Relaxed structures: In4P2AsSb

In In4P2AsSb, every In atom was replaced by Al or Ga. Each began in the structure of In4P2AsSb, and the atoms and the lattice relaxed within its symmetry.

Ga4P2AsSb (R3m), held on the lattice of In4P2AsSb, relaxed in PBEsol:
{"group": "R3m", "cell": {"a": 4.303, "c": 42.325}, "sites": [["As", "3a", 0, 0, 0.9375], ["Ga", "3a", 0, 0, 0.2503], ["Ga", "3a", 0, 0, 0.5057], ["Ga", "3a", 0, 0, 0.744], ["Ga", "3a", 0, 0, 0.9996], ["P", "3a", 0, 0, 0.1907], ["P", "3a", 0, 0, 0.6853], ["Sb", "3a", 0, 0, 0.4368]]}
